Computed properties of Mn2Ag5Ga (Pbam)

Mn2Ag5Ga was derived from Mn2Zn5Ga (Pbam) by replacing Zn by Ag.

How was it computed?
The geometry is from r2SCAN (our DFT code, 500 eV cutoff) under symmetry constraints. Values from the hybrid HSE06 (our DFT code) and PBEsol (our DFT code) follow a separate relaxation.

Computing times, on virtual CPUs of a shared AMD EPYC server
Method | k-points | One run
r2SCAN (our DFT code) | 6×3×8 | 2.7 min on 2 CPUs
PBEsol (our DFT code) | 6×3×8 | 1.8 min on 2 CPUs
MS0 (VASP) | 6×3×8 | not given
r2SCAN+rVV10 (our DFT code) | 6×3×8 | 88 s on 2 CPUs
HSE06 (our DFT code) | 6×3×8 | 2.3 min on 16 CPUs
PBEsol+DMFT (w2dynamics) | 8×6×4 | not given
One run is the wall time to compute the 16-atom cell from scratch, at fixed geometry with those k-points, plus any analysis of its bands, orbitals and charges, which differs between methods. DMFT's k-points and times are for primitive cells, which can have fewer atoms, and one run covers its bands and all the iterations of its loop.

r2SCAN: This metal's shear constants change too much with the k-mesh or smearing to give. The formation energy's elemental references include antiferromagnetic fcc Mn. HSE06 tends to make a metal's bands too wide and its moments too large, so a GGA is often nearer to measurement. Bulk Mn2Ag5Ga was computed with parallel spins. At its relaxed geometry under PBEsol, the lower of two antiparallel starts ends about 75 meV per magnetic atom lower, so the moment, gap and stability given are not the ground state's.

Where are the atoms?
The crystal is orthorhombic (Pbam). Its primitive cell in POSCAR format:
Mn2Ag5Ga
1.0
5.699 0 0
0 11.354 0
0 0 4.1593
Mn Ag Ga
4 10 2
Direct
0.2163 0.3836 0
0.7837 0.6164 0
0.7163 0.1164 0
0.2837 0.8836 0
0 0 0.5
0.5 0.5 0.5
0.2142 0.1309 0
0.7858 0.8691 0
0.7142 0.3691 0
0.2858 0.6309 0
0.0347 0.7445 0.5
0.9653 0.2555 0.5
0.5347 0.7555 0.5
0.4653 0.2445 0.5
0 0.5 0.5
0.5 0 0.5

What does the calculation predict?
Property | Method and value
Formation energy (eV/atom) | r2SCAN gives 0.035, HSE06 gives −0.024, PBEsol gives 0.184
Spin moment per atom (μB) | r2SCAN gives 1.05, HSE06 gives 1.13, PBEsol gives 0.99
Volume per atom (Å³) | r2SCAN gives 16.82, HSE06 gives 17.48, PBEsol gives 16.04
Bulk modulus (GPa) | r2SCAN gives 96, PBEsol gives 110

It has no band gap in r2SCAN. It has none in HSE06 either. Dynamical mean-field theory (PBEsol+DMFT in w2dynamics; U = 6 eV and J = 0.76 eV on Mn d) describes the paramagnet at 600 K. Such results depend on U and J. The paramagnet is a metal whose carriers scatter strongly off the large moments of Mn, so no mass enhancement is given. It has unscreened d moments of up to 3.8 μB.

What is known of its stability?
At 0 K, PBEsol finds no imaginary vibration at the zone centre. In r2SCAN it is unstable against its elements.